Tm3Co3Hg8Ga (P4/mmm)

The starting structure is that of GdRuGa3 (Pm-3m), with Gd replaced by Tm, Ru replaced by Co, and the Ga on one of its sites replaced by Hg.

VASP relaxed the atoms and the lattice in PBE, with PBE PAW potentials (Co, Ga_d, Tm_3, Hg), a 520 eV cutoff, Gaussian smearing of 0.1 eV and 4×4×4 k-points along the computed cell's own vectors. The spins are collinear and spin–orbit coupling is left out, so no moment has an orbital part. An atom's moment is the part within a sphere round it, so the atoms' moments needn't add up to the cell's. In a test, such moments on V to Ni lay typically 0.2 to 0.4 μB from measured ordered moments. In a test, a search of spin orders like the one below ended with antiparallel spins for three in four known antiferromagnets, and with parallel ones for seven in eight ferromagnets.

Computing times, on virtual CPUs of a shared Intel Xeon server
Method | k-points | Work | Runs | Total CPU time
PBE (VASP) | 4×4×4 | 1 cell of 15 atoms, relaxed | 6 | 1.8 h
A total includes any relaxation, mostly from another method's geometry, and further runs for band edges, spin states, other properties or references, whose cells and meshes can differ.

A machine-learned potential finds that the relaxed structure, once disturbed, distorts and gains about 6 meV per atom or more. The relaxed crystal lies within 0.1 Å of the higher symmetry Pm-3m. In a test of crystals so near a higher symmetry, about one in twenty had stopped over 1 meV per atom short of its minimum. The 4f electrons of Tm are frozen in the core, as in Tm³⁺, so no computed moment includes theirs. By Hund's rules the free ion has 7 μB, from spin and orbit together, and a crystal's field can lower that. The PBE formation energy is against the pure elements, each relaxed by the same method, and has no fitted corrections. In a test on known compounds, such values lay typically 0.05 eV per atom from measured enthalpies, and over 0.18 in one case of ten. It doesn't show whether the crystal is stable against other compounds.

The crystal is tetragonal, P4/mmm (No. 123), with a = 6.771 Å, c = 6.747 Å. These and the sites are of the conventional cell, and the computed one has 15 atoms.

Element | Site | Position | Spin moment in PBE, without the 4f electrons of Tm (μB)
Co | 2f | 0, 1/2, 0 | 1.42
Co | 1b | 0, 0, 1/2 | −1.43
Ga | 1d | 1/2, 1/2, 1/2 | 0.00
Tm | 2e | 0, 1/2, 1/2 | −0.07
Tm | 1c | 1/2, 1/2, 0 | 0.06
Hg | 8r | 0.2223, 0.2223, 0.2218 | 0.00

Property | Method and value
Net spin moment of the 15-atom cell, without the 4f electrons of Tm | PBE gives 1.25 μB
Formation energy | PBE gives −0.060 eV/atom
Volume | PBE gives 20.62 Å³ per atom

In PBE the state given has antiparallel spins that don't cancel, and no gap or one of under 0.1 eV. Its spins started with sizes of 2.5 μB on Co. The crystal was first relaxed from a start with parallel spins, and one other pattern of signs was then tried at that geometry. That lay 8 meV per atom of Co below the first state, so it was relaxed in its turn and is the one given. The first had parallel spins, with a net moment of 3.62 μB for this cell. So small a difference leaves the true order open. The relaxation kept the symmetry of the atoms and their starting spins. Any distortions of under 0.02 Å were then averaged out. The crystal started in the space group Pm-3m and ended in P4/mmm. That change may belong to this one state at 0 K, and need not be seen in a sample.